Relaxed structures: Ge2BiGaTe5

The amount of Al in Ge2BiGaTe5 was varied, by putting it in place of one Ge atom (site 1 of 2) in cells of 36 and 18 atoms. In each cell the atoms and the lattice relaxed.

Ge2BiGaTe5 (R3m), relaxed in LDA (CP2K):
{"group": "R3m", "cell": {"a": 4.143, "c": 50.642}, "sites": [["Bi", "3a", 0, 0, 0.3058], ["Ga", "3a", 0, 0, 0.8971], ["Ge", "3a", 0, 0, 0.0945], ["Ge", "3a", 0, 0, 0.4969], ["Te", "3a", 0, 0, 0.0085], ["Te", "3a", 0, 0, 0.201], ["Te", "3a", 0, 0, 0.3993], ["Te", "3a", 0, 0, 0.5961], ["Te", "3a", 0, 0, 0.8008]]}

Al substituting for Ge (site 1 of 2) in Ge2BiGaTe5 (R3m), 12.5% Al, relaxed in r2SCAN+rVV10 (our DFT code):
{"group": "R3m", "cell": {"a": 8.342, "c": 51.973}, "sites": [["Al", "3a", 0, 0, 0.0942], ["Bi", "3a", 0, 0, 0.3049], ["Bi", "9b", 0.0001, 0.5001, 0.305], ["Ga", "3a", 0, 0, 0.8965], ["Ga", "9b", 0.0014, 0.5007, 0.8967], ["Ge", "3a", 0, 0, 0.4973], ["Ge", "9b", 0.0017, 0.5009, 0.4968], ["Ge", "9b", 0.0038, 0.5019, 0.0952], ["Te", "3a", 0, 0, 0.0065], ["Te", "3a", 0, 0, 0.2017], ["Te", "3a", 0, 0, 0.4001], ["Te", "3a", 0, 0, 0.5957], ["Te", "3a", 0, 0, 0.8019], ["Te", "9b", 0.0029, 0.5014, 0.2014], ["Te", "9b", 0.0093, 0.5046, 0.8012], ["Te", "9b", 0.1668, 0.3336, 0.3399], ["Te", "9b", 0.1669, 0.3337, 0.9289], ["Te", "9b", 0.1687, 0.3375, 0.7353]]}

Al substituting for Ge (site 1 of 2) in Ge2BiGaTe5 (R3m), 12.5% Al, relaxed in rVV10 (our DFT code):
{"group": "R3m", "cell": {"a": 8.549, "c": 53.004}, "sites": [["Al", "3a", 0, 0, 0.0873], ["Bi", "3a", 0, 0, 0.3059], ["Bi", "9b", 0.0002, 0.5001, 0.306], ["Ga", "3a", 0, 0, 0.897], ["Ga", "9b", 0.0012, 0.5006, 0.8979], ["Ge", "3a", 0, 0, 0.4954], ["Ge", "9b", 0.0018, 0.5009, 0.4963], ["Ge", "9b", 0.007, 0.5035, 0.0938], ["Te", "3a", 0, 0, 0.0073], ["Te", "3a", 0, 0, 0.2031], ["Te", "3a", 0, 0, 0.3984], ["Te", "3a", 0, 0, 0.5977], ["Te", "3a", 0, 0, 0.8016], ["Te", "9b", 0.0001, 0.5001, 0.0073], ["Te", "9b", 0.0002, 0.5001, 0.5975], ["Te", "9b", 0.0005, 0.5003, 0.3996], ["Te", "9b", 0.0028, 0.5014, 0.2027], ["Te", "9b", 0.0071, 0.5035, 0.8009]]}

Al substituting for Ge (site 1 of 2) in Ge2BiGaTe5 (R3m), 12.5% Al, relaxed in LDA (CP2K):
{"group": "R3m", "cell": {"a": 8.283, "c": 50.4}, "sites": [["Al", "3a", 0, 0, 0.9048], ["Bi", "3a", 0, 0, 0.6938], ["Bi", "9b", 0.0002, 0.5001, 0.694], ["Ga", "3a", 0, 0, 0.1025], ["Ga", "9b", 0.1674, 0.3348, 0.4362], ["Ge", "3a", 0, 0, 0.5021], ["Ge", "9b", 0.1676, 0.3352, 0.8364], ["Ge", "9b", 0.1678, 0.3357, 0.2383], ["Te", "3a", 0, 0, 0.1997], ["Te", "3a", 0, 0, 0.4039], ["Te", "3a", 0, 0, 0.601], ["Te", "3a", 0, 0, 0.8], ["Te", "3a", 0, 0, 0.9911], ["Te", "9b", 0.0005, 0.5002, 0.9912], ["Te", "9b", 0.0007, 0.5004, 0.4042], ["Te", "9b", 0.0061, 0.503, 0.5993], ["Te", "9b", 0.1684, 0.3368, 0.1337], ["Te", "9b", 0.1718, 0.3436, 0.5337]]}

Al substituting for Ge (site 1 of 2) in Ge2BiGaTe5 (R3m), 25% Al, relaxed in r2SCAN+rVV10 (our DFT code):
18
Lattice="2.0777 3.5987 0 -2.0777 3.5987 0 -2.0777 -1.1996 34.7072" pbc="T T T"
Bi 0 4.798 1.558
Te 0 2.399 3.781
Ga -2.078 3.599 5.39
Te 0 4.798 7.147
Ge 0 2.399 8.796
Te -2.078 3.599 10.588
Al 0 4.798 12.347
Te 0 2.399 13.705
Te 0 4.798 16.883
Bi 0 2.399 18.699
Te -2.078 3.599 20.946
Ga -2.078 1.2 22.64
Te 0 2.399 24.079
Ge -2.078 3.599 26.163
Te -2.078 1.2 27.62
Ge 0 2.399 29.81
Te -2.078 3.599 31.245
Te 0 2.399 34.437

Al substituting for Ge (site 1 of 2) in Ge2BiGaTe5 (R3m), 25% Al, relaxed in rVV10 (our DFT code):
18
Lattice="2.1259 3.6822 0 -2.1259 3.6822 0 -2.1259 -1.2274 35.2601" pbc="T T T"
Bi 0 4.91 1.537
Te 0 2.455 3.77
Ga -2.126 3.682 5.439
Te 0 4.91 7.325
Ge 0 2.455 8.98
Te -2.126 3.682 10.87
Al 0 4.91 12.624
Te 0 2.455 14.008
Te 0 4.91 17.068
Bi 0 2.455 18.912
Te -2.126 3.682 21.161
Ga -2.126 1.227 22.924
Te 0 2.455 24.402
Ge -2.126 3.682 26.59
Te -2.126 1.227 28.077
Ge 0 2.455 30.385
Te -2.126 3.682 31.847
Te 0 2.455 34.946

Al substituting for Ge (site 1 of 2) in Ge2BiGaTe5 (R3m), 25% Al, relaxed in LDA (CP2K):
18
Lattice="2.0631 3.5735 0 -2.0631 3.5735 0 -2.0631 -1.1912 33.7847" pbc="T T T"
Bi 0 4.765 1.428
Te 0 2.382 3.623
Ga -2.063 3.573 5.193
Te 0 4.765 6.961
Ge 0 2.382 8.572
Te -2.063 3.573 10.361
Al 0 4.765 12.065
Te 0 2.382 13.44
Te 0 4.765 16.378
Bi 0 2.382 18.196
Te -2.063 3.573 20.421
Ga -2.063 1.191 22.051
Te 0 2.382 23.548
Ge -2.063 3.573 25.461
Te -2.063 1.191 26.951
Ge 0 2.382 28.98
Te -2.063 3.573 30.428
Te 0 2.382 33.384
